Crystal record: Li7Mg (Im-3m)

Li7Mg was modelled from Li (Im-3m) by replacing 12.5% of the Li by Mg in an ordered pattern.

How was it computed?
The geometry is from PBEsol (VASP, 520 eV cutoff) under symmetry constraints. Values from the machine-learned potential PET-MAD-S 1.6 follow a separate relaxation.

Computing times, on virtual CPUs of a shared server
Method | k-points | One run
PBEsol (VASP) | 7×7×7 | 48 s on 1 CPU
PET-MAD-S 1.6 | n/a | under 1 s on 1 CPU
One run is the wall time to compute the 8-atom cell from scratch, at fixed geometry with those k-points, plus any analysis of its bands, orbitals and charges, which differs between methods.

The density of states is a broadened average over interpolated bands, and can be 20% or more from the value at the Fermi level itself. PBEsol: This metal's shear constants change too much with the k-mesh or smearing to give.

Where are the atoms?
data_Li7Mg
_symmetry_space_group_name_H-M 'Im-3m'
_symmetry_Int_Tables_number 229
_cell_length_a 6.841
_cell_length_b 6.841
_cell_length_c 6.841
_cell_angle_alpha 90
_cell_angle_beta 90
_cell_angle_gamma 90
loop_
_atom_site_label
_atom_site_fract_x
_atom_site_fract_y
_atom_site_fract_z
Mg1 0 0 0
Li1 0.25 0.25 0.25
Li2 0 0 0.5

What does the calculation predict?
Method | Formation energy (eV/atom) | Volume per atom (Å³) | Bulk modulus (GPa) | Density of states within 0.4 eV of E_F (states/eV per atom)
PBEsol | −0.018 | 20.01 | n/a | 0.46
PET-MAD-S 1.6 | −0.011 | 21.12 | 14 | n/a

It has no band gap in PBEsol, and the states at the Fermi level are mainly Li p.

What is known of its stability?
At 0 K, PET-MAD-S 1.6 finds no imaginary vibration in a supercell of 64 atoms.